Relaxed structures: CuBS2

In CuBS2, a fraction x of the B atoms was replaced by Ga. Every composition used one cell of 8 atoms with 2 of these sites, and the atoms and the lattice relaxed.

Cu2GaBS4 (I-4), relaxed in LDA (ABINIT):
{"group": "I-4", "cell": {"a": 5.032, "c": 9.773}, "sites": [["B", "2b", 0, 0, 0.5], ["Cu", "2a", 0, 0, 0], ["Cu", "2c", 0, 0.5, 0.25], ["Ga", "2d", 0, 0.5, 0.75], ["S", "8g", 0.2182, 0.2269, 0.3878]]}

CuGaS2 (I-42d), relaxed in LDA (ABINIT):
{"group": "I-42d", "cell": {"a": 5.222, "c": 10.383}, "sites": [["Cu", "4a", 0, 0, 0], ["Ga", "4b", 0, 0, 0.5], ["S", "8d", 0.244, 0.75, 0.125]]}
